Computed properties of ZrNb5Au2 (P-4m2)

ZrNb5Au2 was modelled from Nb3Au (Pm-3n) by replacing 16.7% of the Nb by Zr in an ordered pattern.

Method
Structure relaxed by r2SCAN in the program VASP. Relaxed separately: PBEsol (Quantum ESPRESSO) and the machine-learned potential MACE-MPA-0.

Computing times, on virtual CPUs of a shared AMD EPYC server
Method | k-points | One run
r2SCAN (VASP) | 7×7×7 | not given
PBEsol (Quantum ESPRESSO) | 7×7×7 | 2.2 min on 6 CPUs
revTPSS (VASP) | 7×7×7 | not given
OFR2 (VASP) | 7×7×7 | not given
MACE-MPA-0 | n/a | under 1 s on 1 CPU
One run is the wall time to compute the 8-atom cell from scratch, at fixed geometry with those k-points, plus any analysis of its bands, orbitals and charges, which differs between methods.

The density of states is a broadened average over interpolated bands, and can be 20% or more from the value at the Fermi level itself.

Structure
data_ZrNb5Au2
_symmetry_space_group_name_H-M 'P-4m2'
_symmetry_Int_Tables_number 115
_cell_length_a 5.251
_cell_length_b 5.251
_cell_length_c 5.288
_cell_angle_alpha 90
_cell_angle_beta 90
_cell_angle_gamma 90
loop_
_atom_site_label
_atom_site_fract_x
_atom_site_fract_y
_atom_site_fract_z
Zr1 0 0 0
Nb1 0 0 0.5
Nb2 0.5 0.2492 0.2656
Au1 0 0.5 0.2379

Properties
Property | r2SCAN | PBEsol | MACE-MPA-0
Formation energy (eV/atom) | −0.174 | −0.174 | −0.121
Volume per atom (Å³) | 18.22 | 17.75 | 18.22
Bulk modulus (GPa) | n/a | n/a | 154
Density of states within 0.4 eV of E_F (states/eV per atom) | 1.02 | 1.06 | n/a

It has no band gap in r2SCAN, and the states at the Fermi level are mainly Nb d.

Stability
At 0 K, MACE-MPA-0 finds no imaginary vibration in a supercell of 64 atoms.